Crystal record: V4MoWMnFe (Pm)

V4MoWMnFe was built from V2MoMn (Pmma) by replacing 50% of the Mn by Fe in an ordered pattern, then making a 2 + 2 superlattice of Mo and W (010) planes (on the ordered crystal's own axes).

Structure relaxed by PBEsol in a DFT program. Relaxed separately: the machine-learned potential SevenNet-0.

Computing times, on virtual CPUs of a shared Intel Xeon server
Method | k-points | One run
PBEsol | 10×4×4 | 3.3 min on 8 CPUs
r2SCAN | 10×4×4 | 3.3 min on 8 CPUs
SevenNet-0 | n/a | under 1 s on 1 CPU
One run is the wall time to compute the 16-atom cell from scratch, at fixed geometry with those k-points, plus any analysis of its bands, orbitals and charges, which differs between methods.

The formation energy's elemental references include antiferromagnetic fcc Mn. The density of states is a broadened average over interpolated bands, and can be 20% or more from the value at the Fermi level itself. The spins were started parallel, and another order may lie lower. The k-mesh alone can make changes of about 3% in the density of states, so its trend here is hardly resolved.

Method | Formation energy (eV/atom) | Volume per atom (Å³) | Bulk modulus (GPa) | Density of states within 0.4 eV of E_F (states/eV per atom)
PBEsol | −0.148 | 12.80 | n/a | 0.74
SevenNet-0 | −0.172 | 13.23 | 220 | n/a

It has no band gap in PBEsol. The hybrid HSE06 in a DFT program has no result, as its electronic state failed the program's own checks. The hybrid HISS in a DFT program has no result, as its electronic state failed the program's own checks.

At 0 K, SevenNet-0 finds no imaginary vibration in a supercell of 64 atoms.

The crystal is monoclinic (Pm). Its primitive cell in POSCAR format:
V4MoWMnFe
1.0
2.9516 0 0
0 8.3108 -0.0006
0 -0.0006 8.3479
V Fe Mn W Mo
8 2 2 2 2
Direct
0 0.1135 0.3748
0 0.115 0.8752
0 0.887 0.1247
0 0.8885 0.6252
0 0.6332 0.3735
0 0.6324 0.8765
0 0.366 0.1236
0 0.3657 0.6264
0.5 0.8822 0.3752
0.5 0.8827 0.8747
0.5 0.1153 0.1251
0.5 0.116 0.6249
0.5 0.368 0.3748
0.5 0.6332 0.6251
0.5 0.3672 0.8752
0.5 0.6342 0.1248